Computed properties of AgGaOSe (Pmm2)

AgGaOSe was modelled from AgAlOSe (P2; itself made from CuO by substitution) by replacing Al by Ga.

The geometry is from PBE+D3(BJ) (VASP, 520 eV cutoff) under symmetry constraints.

Computing times, on virtual CPUs of a shared server
Method | k-points | One run
PBE+D3(BJ) (VASP) | 7×6×13 | 2.7 min on 1 CPU
One run is the wall time to compute the 4-atom cell from scratch, at fixed geometry with those k-points, plus any analysis of its bands, orbitals and charges, which differs between methods.

An atom moved by 1.8 Å as the cell relaxed, so its bonds may not be those that it was built with. The cell's proportions changed by 38% as it relaxed. A machine-learned potential finds that this structure, once disturbed, distorts and gains at least 246 meV per atom. The density of states is a broadened average over interpolated bands, and can be 20% or more from the value at the Fermi level itself. The Fermi velocity is from interpolated bands, which at times puts it 10 to 20% too low.

data_AgGaOSe
_symmetry_space_group_name_H-M 'Pmm2'
_symmetry_Int_Tables_number 25
_cell_length_a 3.064
_cell_length_b 3.897
_cell_length_c 6.512
_cell_angle_alpha 90
_cell_angle_beta 90
_cell_angle_gamma 90
loop_
_atom_site_label
_atom_site_fract_x
_atom_site_fract_y
_atom_site_fract_z
O1 0.5 0.5 0.7672
Ga1 0 0.5 0.9395
Se1 0.5 0.5 0.2558
Ag1 0.5 0 0.5375

Property | PBE+D3(BJ)
Formation energy (eV/atom) | −0.353
Volume per atom (Å³) | 19.44
Density of states at E_F (states/eV per atom) | 0.28
Mean Fermi velocity (10⁵ m/s) | 5.6

It has no band gap in PBE+D3(BJ).